Relaxed structures: Zr3Co8Ni

One point defect at a time was put into Zr3Co8Ni: Co vacancy (site 2 of 4); Co vacancy (site 3 of 4). The perfect cell has 36 atoms. Its lattice was held, and the atoms relaxed.

Zr3Co8Ni (Cm), spin-polarized, relaxed in r2SCAN:
{"group": "Cm", "cell": {"a": 8.381, "b": 4.839, "c": 8.338, "beta": 109.58}, "sites": [["Co", "2a", 0.1807, 0.5, 0.0421], ["Co", "2a", 0.1814, 0, 0.5442], ["Co", "2a", 0.4287, 0.5, 0.2889], ["Co", "2a", 0.4317, 0, 0.7967], ["Co", "4b", 0.1801, 0.2514, 0.2889], ["Co", "4b", 0.1825, 0.2492, 0.7967], ["Ni", "2a", 0.3636, 0, 0.0907], ["Zr", "2a", 0.3694, 0.5, 0.6081], ["Zr", "2a", 0.4826, 0, 0.4478], ["Zr", "2a", 0.4998, 0.5, 0.9992]]}

Zr3Co8Ni (started in Cm), spin-polarized, relaxed in PBEsol (doubtful: it relaxed to a cell whose proportions differ from the given one's by over 8%):
{"group": "R3m", "cell": {"a": 4.75, "c": 23.295}, "sites": [["Co", "3a", 0, 0, 0.3184], ["Co", "3a", 0, 0, 0.8192], ["Co", "9b", 0.1677, 0.3353, 0.9034], ["Co", "9b", 0.1677, 0.3354, 0.4009], ["Ni", "3a", 0, 0, 0.6383], ["Zr", "3a", 0, 0, 0.1303], ["Zr", "3a", 0, 0, 0.5178], ["Zr", "3a", 0, 0, 0.9999]]}

A neutral Co vacancy (site 2 of 4) in Zr3Co8Ni (Cm), 36-atom cell, spin-polarized, relaxed in r2SCAN (doubtful: the result may have an error that comes from the set-up or the analysis):
35
Lattice="-7.2581 -4.1905 0 7.2581 -4.1905 0 2.4194 1.3968 7.8556" pbc="T T T"
Zr -2.422 -4.175 0.008
Zr 2.432 -4.2 0.008
Co -4.846 -2.798 0.342
Co 0.012 -2.808 0.337
Co 4.833 -2.776 0.337
Ni 0.005 -5.614 0.706
Ni -2.388 -1.379 0.73
Ni 2.398 -1.379 0.706
Co -2.392 -5.601 2.282
Co 2.389 -5.604 2.28
Co -6.092 -3.517 2.268
Co -3.659 -3.509 2.28
Co -1.21 -3.456 2.283
Co 1.211 -3.462 2.282
Co 3.66 -3.51 2.283
Co 6.085 -3.514 2.263
Co 0 -1.354 2.263
Zr -0.008 -5.563 3.518
Zr -2.435 -1.406 3.521
Zr 2.437 -1.416 3.518
Co -2.422 -4.19 4.278
Co 2.419 -4.193 4.278
Zr -4.882 -2.819 4.765
Zr 4.88 -2.819 4.791
Zr -0.001 -2.745 4.791
Co 7.256 -2.816 6.234
Co -1.185 -0.684 6.233
Co 1.19 -0.689 6.234
Co -1.21 -4.897 6.258
Co 1.207 -4.894 6.258
Co 3.64 -4.885 6.258
Co -2.41 -2.786 6.258
Co 2.412 -2.79 6.258
Co 3.624 -0.698 6.258
Zr -4.85 -2.8 7.796

A neutral Co vacancy (site 2 of 4) in Zr3Co8Ni (Cm), 36-atom cell, spin-polarized, relaxed in PBEsol (doubtful: it relaxed to a cell whose proportions differ from the given one's by over 8%):
35
Lattice="-7.1254 -4.1139 0 7.1254 -4.1139 0 2.3751 1.3713 7.7649" pbc="T T T"
Zr -2.372 -4.123 0.009
Zr 2.369 -4.107 0.009
Co 4.775 -2.782 0.341
Co -4.751 -2.743 0.338
Co -0.021 -2.701 0.341
Ni 0.003 -5.5 0.655
Ni -2.362 -1.364 0.685
Ni 2.364 -1.361 0.655
Co -2.362 -5.507 2.248
Co 1.175 -3.405 2.248
Co 2.361 -5.5 2.252
Co -5.948 -3.434 2.267
Co -3.582 -3.433 2.252
Co -1.182 -3.407 2.255
Co 3.584 -3.434 2.255
Co 5.954 -3.44 2.279
Co -0.002 -1.351 2.279
Zr -0.003 -5.443 3.472
Zr -2.411 -1.392 3.483
Zr 2.41 -1.395 3.472
Co -2.374 -4.118 4.212
Co 2.371 -4.111 4.212
Zr -4.795 -2.768 4.731
Zr 4.791 -2.764 4.744
Zr 0.001 -2.697 4.744
Co -1.189 -4.8 6.187
Co 1.19 -4.799 6.179
Co 3.56 -4.796 6.176
Co 7.125 -2.766 6.162
Co -2.374 -2.747 6.176
Co 2.374 -2.743 6.187
Co -1.171 -0.676 6.171
Co 1.167 -0.674 6.162
Co 3.564 -0.684 6.179
Zr -4.742 -2.738 7.749

A neutral Co vacancy (site 3 of 4) in Zr3Co8Ni (Cm), 36-atom cell, spin-polarized, relaxed in r2SCAN:
35
Lattice="-7.2581 -4.1905 0 7.2581 -4.1905 0 2.4194 1.3968 7.8556" pbc="T T T"
Zr -2.419 -4.206 0.002
Co -4.839 -2.8 0.304
Co 0.001 -2.787 0.331
Co 4.829 -2.784 0.302
Ni 0.013 -5.607 0.69
Ni 4.842 -5.583 0.703
Ni 2.423 -1.391 0.806
Co 2.421 -5.592 2.247
Co 6.02 -3.482 2.244
Co 1.202 -7.668 2.262
Co -2.447 -5.593 2.27
Co -3.673 -3.498 2.26
Co -1.219 -3.474 2.286
Co 1.193 -3.461 2.279
Co 3.618 -3.468 2.265
Co -0.015 -1.389 2.293
Zr 0.02 -5.594 3.461
Zr -2.421 -1.405 3.497
Zr 2.405 -1.392 3.575
Co -2.397 -4.217 4.314
Co 2.42 -4.193 4.278
Co 7.262 -4.185 4.281
Zr 2.43 -6.968 4.767
Zr -0.029 -2.818 4.777
Zr 4.856 -2.795 4.753
Co 1.183 -4.901 6.243
Co 3.629 -4.89 6.247
Co 7.263 -2.76 6.244
Co -2.39 -2.856 6.272
Co 2.429 -2.798 6.269
Co -1.197 -0.697 6.262
Co 1.217 -0.695 6.252
Co 3.693 -0.7 6.279
Zr 4.854 -2.773 7.85
Zr 2.43 1.384 7.854

A neutral Co vacancy (site 3 of 4) in Zr3Co8Ni (Cm), 36-atom cell, spin-polarized, relaxed in PBEsol (doubtful: it relaxed to a cell whose proportions differ from the given one's by over 8%):
35
Lattice="-7.1254 -4.1139 0 7.1254 -4.1139 0 2.3751 1.3713 7.7649" pbc="T T T"
Zr -2.364 -4.098 0.01
Zr 0.013 -0.009 0.004
Co -4.733 -2.777 0.347
Co 0.017 -2.725 0.343
Co 4.702 -2.714 0.296
Ni -0.015 -5.503 0.64
Ni 4.762 -5.464 0.66
Ni 2.4 -1.383 0.742
Co 2.382 -5.495 2.232
Co 1.181 -3.411 2.25
Co 3.557 -3.41 2.248
Co 5.908 -3.419 2.191
Co -2.392 -5.49 2.251
Co -5.931 -3.427 2.251
Co -3.569 -3.434 2.292
Co -1.182 -3.419 2.254
Co -0.01 -1.376 2.268
Zr 0.011 -5.492 3.42
Zr 4.747 -5.474 3.465
Zr 2.352 -1.37 3.499
Co 2.368 -4.123 4.211
Co 7.104 -4.087 4.207
Co -2.346 -4.134 4.252
Zr 2.364 -6.845 4.722
Zr -0.015 -2.744 4.735
Zr 4.744 -2.74 4.717
Co 1.166 -4.803 6.185
Co 3.548 -4.83 6.189
Co -2.346 -2.802 6.195
Co 2.378 -2.756 6.195
Co 7.119 -2.717 6.187
Co -1.174 -0.682 6.194
Co 1.201 -0.654 6.172
Co 3.627 -0.682 6.199
Zr 4.747 -2.757 7.764
